Magnetic moments of Er2Cr2Al (C2/c)

The starting structure is that of Pr2Co2Al (C2/c), with Pr replaced by Er, and Co replaced by Cr.

VASP relaxed the atoms and the lattice in PBE, with PBE PAW potentials (Al, Cr_pv, Er_3), a 520 eV cutoff, Gaussian smearing of 0.1 eV and 6×6×4 k-points along the computed cell's own vectors. The spins are collinear and spin–orbit coupling is left out, so no moment has an orbital part. An atom's moment is the part within a sphere round it, so the atoms' moments needn't add up to the cell's. In a test, such moments on V to Ni lay typically 0.2 to 0.4 μB from measured ordered moments. In a test, a search of spin orders like the one below ended with antiparallel spins for three in four known antiferromagnets, and with parallel ones for seven in eight ferromagnets.

Computing times, on virtual CPUs of a shared server
Method | k-points | Work | Runs | Total CPU time
PBE (VASP) | 6×6×4 | 1 cell of 10 atoms, relaxed | 12 | 8.2 h
A total includes any relaxation, mostly from another method's geometry, and further runs for band edges, spin states, other properties or references, whose cells and meshes can differ.

The 4f electrons of Er are frozen in the core, as in Er³⁺, so no computed moment includes theirs. By Hund's rules the free ion has 9 μB, from spin and orbit together, and a crystal's field can lower that. The PBE formation energy is against the pure elements, each relaxed by the same method, and has no fitted corrections. In a test on known compounds, such values lay typically 0.05 eV per atom from measured enthalpies, and over 0.18 in one case of ten.

Property | Method and value
Net spin moment of the 10-atom cell, without the 4f electrons of Er | PBE gives 0.00 μB
Formation energy | PBE gives 0.130 eV/atom
Volume | PBE gives 21.08 Å³ per atom

In PBE the state given has antiparallel spins that cancel, and no gap or one of under 0.1 eV. Its spins started with sizes of 3 μB on Cr. The crystal was first relaxed from a start with parallel spins, and two other patterns of signs were then tried at that geometry. The lower lay 103 meV per atom of Cr below the first state, so it was relaxed in its turn and is the one given. The first had parallel spins, with a net moment of 10.23 μB for this cell. An order that wasn't tried may lie lower. The relaxation kept the symmetry of the atoms and their starting spins. Any distortions of under 0.02 Å were then averaged out.

As the formation energy is positive, the crystal is unstable against its elements in this method.

The crystal is monoclinic (C2/c). Its 10-atom cell in POSCAR format:
Er2Cr2Al
1.0
4.8141 -2.8521 -0.0728
4.8141 2.8521 -0.0728
-1.9055 0 7.7062
Al Cr Er
2 4 4
Direct
0.8361 0.1639 0.75
0.1639 0.8361 0.25
0.9928 0.2879 0.4969
0.7121 0.0072 0.0031
0.2879 0.9928 0.9969
0.0072 0.7121 0.5031
0.2072 0.491 0.8518
0.509 0.7928 0.6482
0.7928 0.509 0.1482
0.491 0.2072 0.3518

Spin moments in μB, without the 4f electrons of Er, in the same order of atoms:
PBE: −0.01 0.01 2.88 2.88 −2.88 −2.88 −0.01 −0.01 0.01 0.01